Relaxed structures: ZrTa2Nb3N6

The amount of O in ZrTa2Nb3N6 was varied, by putting it in place of one N atom (next to 3 Nb, 2 Ta and 1 Zr) in cells of 24 and 12 atoms. In each cell the atoms and the lattice relaxed.

ZrTa2Nb3N6 (Amm2), relaxed in LAK (VASP):
{"group": "Amm2", "cell": {"a": 5.672, "b": 3.031, "c": 15.762}, "sites": [["N", "4c", 0.2482, 0, 0.337], ["N", "4c", 0.2516, 0, 0.9996], ["N", "4c", 0.2606, 0, 0.6635], ["Nb", "2a", 0, 0, 0.5531], ["Nb", "2b", 0.5, 0, 0.4449], ["Nb", "2b", 0.5, 0, 0.7786], ["Ta", "2a", 0, 0, 0.8915], ["Ta", "2b", 0.5, 0, 0.11], ["Zr", "2a", 0, 0, 0.2218]]}

ZrTa2Nb3N6 (Amm2), relaxed in PBEsol (SIESTA):
{"group": "Amm2", "cell": {"a": 5.534, "b": 2.987, "c": 15.534}, "sites": [["N", "4c", 0.2509, 0, 0.9998], ["N", "4c", 0.2517, 0, 0.3367], ["N", "4c", 0.2592, 0, 0.6636], ["Nb", "2a", 0, 0, 0.5536], ["Nb", "2b", 0.5, 0, 0.4448], ["Nb", "2b", 0.5, 0, 0.7785], ["Ta", "2a", 0, 0, 0.8912], ["Ta", "2b", 0.5, 0, 0.11], ["Zr", "2a", 0, 0, 0.2217]]}

O substituting for N (next to 3 Nb, 2 Ta and 1 Zr) in ZrTa2Nb3N6 (Amm2), 8.33% O, relaxed in PBE (Quantum ESPRESSO):
24
Lattice="-0.0001 -6.0137 -0.0005 -5.6022 -3.0069 0.0054 0.0078 1.5028 -7.8133" pbc="T T T"
N -1.401 -4.513 -7.811
N -1.402 -1.502 -7.809
Nb -5.589 -6.013 -6.972
Nb -5.587 -3.009 -6.964
Ta -2.803 -4.509 -6.097
Ta -2.798 -1.505 -6.086
N -1.443 -3.011 -5.256
N -1.445 0.003 -5.254
N -4.144 -6.019 -5.242
N -4.143 -3.003 -5.245
Zr -0.013 -4.511 -4.359
Zr -5.592 -4.511 -4.333
Nb -2.773 -5.985 -3.484
Nb -2.773 -3.035 -3.484
N -4.186 -4.511 -2.551
N -1.396 -4.51 -2.556
N -1.427 -1.504 -2.554
O -4.196 -7.518 -2.541
Ta -0.03 -2.981 -1.684
Ta -0.029 -0.026 -1.683
Nb -2.802 -4.51 -0.872
Nb -2.778 -1.504 -0.836
N -4.193 -6.02 -0.015
N -4.192 -3.001 -0.013

O substituting for N (next to 3 Nb, 2 Ta and 1 Zr) in ZrTa2Nb3N6 (Amm2), 8.33% O, relaxed in PBEsol (SIESTA):
24
Lattice="0 -5.9705 -0.0002 -5.5628 -2.9853 0.0053 0.0075 1.4924 -7.7574" pbc="T T T"
N -1.39 -4.479 -7.755
N -1.392 -1.492 -7.753
Nb -5.55 -5.969 -6.921
Nb -5.548 -2.987 -6.913
Ta -2.783 -4.477 -6.053
Ta -2.779 -1.494 -6.043
N -4.114 -5.975 -5.207
N -4.113 -2.981 -5.209
N -1.434 -2.989 -5.22
N -1.435 0.003 -5.219
Zr -5.553 -4.478 -4.304
Zr -0.011 -4.478 -4.328
Nb -2.755 -5.944 -3.458
Nb -2.754 -3.012 -3.457
O -4.17 -7.463 -2.522
N -4.161 -4.478 -2.531
N -1.381 -4.478 -2.535
N -1.414 -1.493 -2.536
Ta -0.03 -2.96 -1.672
Ta -0.028 -0.025 -1.671
Nb -2.782 -4.477 -0.864
Nb -2.76 -1.493 -0.831
N -4.164 -5.976 -0.014
N -4.164 -2.98 -0.012

O substituting for N (next to 3 Nb, 2 Ta and 1 Zr) in ZrTa2Nb3N6 (Amm2), 16.7% O, relaxed in PBE (Quantum ESPRESSO):
12
Lattice="0 -3.0061 0 5.6424 0 -0.0115 -0.0162 1.503 7.7946" pbc="T T T"
N 4.217 0 -0.001
Nb 0.015 -1.503 0.845
Ta 2.805 0 1.708
N 4.18 -1.503 2.539
N 1.463 -1.503 2.568
Zr 5.621 0 3.445
Nb 2.863 -1.503 4.283
N 4.21 0 5.231
O 1.396 0 5.255
Ta 5.566 -1.503 6.127
Nb 2.831 0 6.938
N 1.411 -1.503 7.756

O substituting for N (next to 3 Nb, 2 Ta and 1 Zr) in ZrTa2Nb3N6 (Amm2), 16.7% O, relaxed in LAK (VASP):
12
Lattice="0 -3.0228 0 5.7693 0 -0.0076 -0.0111 1.5114 7.8376" pbc="T T T"
N 4.312 0 -0.004
Nb 0.016 -1.511 0.845
Ta 2.872 0 1.723
N 1.512 -1.511 2.579
N 4.262 -1.511 2.556
Zr 5.75 0 3.471
Nb 2.925 -1.511 4.319
O 1.41 0 5.285
N 4.331 0 5.27
Ta 5.699 -1.511 6.157
Nb 2.897 0 6.98
N 1.449 -1.511 7.795

O substituting for N (next to 3 Nb, 2 Ta and 1 Zr) in ZrTa2Nb3N6 (Amm2), 16.7% O, relaxed in PBEsol (SIESTA):
12
Lattice="0 -2.9839 0 5.5978 0 -0.0121 -0.017 1.492 7.7424" pbc="T T T"
N 4.186 0 -0.001
Nb 0.015 -1.492 0.839
Ta 2.783 0 1.695
N 1.451 -1.492 2.547
N 4.147 -1.492 2.518
Zr 5.578 0 3.421
Nb 2.837 -1.492 4.257
O 1.379 0 5.224
N 4.179 0 5.197
Ta 5.522 -1.492 6.082
Nb 2.808 0 6.891
N 1.397 -1.492 7.705
